Crystal record: MgScV2N (P4/mmm)

MgScV2N was derived from MgScTi2N (P4/mmm) by replacing Ti by V.

The geometry is from r2SCAN (our DFT code, 500 eV cutoff) under symmetry constraints. Values from the hybrid HSE06 (our DFT code) follow a separate relaxation.

Computing times, on virtual CPUs of a shared AMD EPYC server
Method | k-points | One run
r2SCAN (our DFT code) | 8×8×8 | 34 s on 1 CPU
r2SCAN+SOC (our DFT code) | 8×8×8 | 41 s on 1 CPU
MS-PBEl (VASP) | 8×8×8 | not given
HSE06 (our DFT code) | 7×7×7 | 39 s on 2 CPUs
PBEsol+DMFT (w2dynamics) | 14×14×12 | not given
One run is the wall time to compute the 5-atom cell from scratch, at fixed geometry with those k-points, plus any analysis of its bands, orbitals and charges, which differs between methods. DMFT's k-points and times are for primitive cells, which can have fewer atoms, and one run covers its bands and all the iterations of its loop.

A machine-learned potential finds that this structure, once disturbed, distorts and gains at least 21 meV per atom. The plasma energy is the unscreened one, from the bands' slopes on the Fermi surface, which was sampled on a fine grid of its own, and not on the k-mesh. It is not the plasmon's energy, which is shifted by transitions between bands. Among metals that have been measured, Drude fits to optical data mostly come within 10% of such values for simple and noble metals. They are up to about 40% lower for transition metals and their compounds, and lower still for strongly correlated ones. The mean over directions is a root mean square. The product ρλ of resistivity and mean free path follows from the Fermi surface alone, which was sampled on a fine grid of its own, and not on the k-mesh. It assumes one mean free path λ for all electrons, and gives neither ρ nor λ by itself. The smaller it is, the less resistivity a thin film's or wire's surfaces add. As a guide to real films it is rough: among metals that have been measured, fits to resistivity against thickness match it for some, and are larger for most, at times tenfold. The mean over directions is a harmonic one, and can be far from the value in any one direction: here the values in the basal plane and along c differ by a factor of up to 1.7. HSE06 tends to make a metal's bands too wide and its moments too large, so a GGA is often nearer to measurement.

Formation energy (eV/atom): r2SCAN gives −0.529, HSE06 gives −0.483
Volume per atom (Å³): r2SCAN gives 14.23, HSE06 gives 14.01
Drude plasma energy (mean over directions), in eV: r2SCAN gives 3.08
Resistivity times mean free path, ρλ (mean over directions), in 10⁻¹⁶ Ω m²: r2SCAN gives 15.1

It has no band gap in r2SCAN, and the states at the Fermi level are mainly V d. It has none in HSE06 either. Dynamical mean-field theory (PBEsol+DMFT in w2dynamics; U = 5.8 eV and J = 0.64 eV on V d; a static U of 6 eV on N p) describes the paramagnet at 600 K. Such results depend on U and J, and some true Mott insulators stay metals. The paramagnet is a Fermi liquid. It has a mass enhancement of 1.6 and no large unscreened d moment.

At 0 K, PBEsol in our DFT code finds no imaginary vibration at the zone centre.

The crystal is tetragonal, P4/mmm (No. 123), with a = 3.983 Å, c = 4.485 Å. Its sites are N 1b (0, 0, 1/2); Mg 1c (1/2, 1/2, 0); Sc 1a (0, 0, 0); V 2e (0, 1/2, 1/2).